Pb4CdSe5 (I4/mmm)

Pb4CdSe5 was modelled from Pb4SnSe5 (I4/mmm; itself made from Pb4SnS5 by substitution) by replacing Sn by Cd.

How was it computed?
The geometry is from PBEsol (VASP, 450 eV cutoff) under symmetry constraints. Values from the machine-learned potential PET-OMat-S follow a separate relaxation.

Computing times, on virtual CPUs of a shared server
Method | k-points | One run
PBEsol (VASP) | 7×7×7 | 5.2 min on 2 CPUs
PET-OMat-S | n/a | under 1 s on 1 CPU
One run is the wall time to compute the 10-atom cell from scratch, at fixed geometry with those k-points, plus any analysis of its bands, orbitals and charges, which differs between methods.

Spin-orbit coupling is left out of the properties listed below, though the crystal holds Pb.

What does the calculation predict?
Property | Method and value
Band gap (eV) | PBEsol gives 0.15
Formation energy (eV/atom) | PBEsol gives −0.507, PET-OMat-S gives −0.534
Volume per atom (Å³) | PBEsol gives 27.36, PET-OMat-S gives 28.92
Bulk modulus (GPa) | PET-OMat-S gives 42

The tight-binding model GFN1-xTB disagrees on the bulk modulus, giving 75 GPa.

What is known of its stability?
At 0 K, PET-OMat-S finds it unstable, with imaginary vibration at the zone centre (down to 52i cm⁻¹).

Where are the atoms?
Tetragonal, I4/mmm (No. 139), with a = 4.279 Å, c = 29.880 Å
Se 2b (0, 0, 1/2), 4e (0, 0, 0.2992), 4e (0, 0, 0.0925)
Cd 2a (0, 0, 0)
Pb 4e (0, 0, 0.4032), 4e (0, 0, 0.1990)

Cd has 6 Se at 2.76 to 3.03 Å; Pb has 6 Se at 2.89 to 3.18 Å.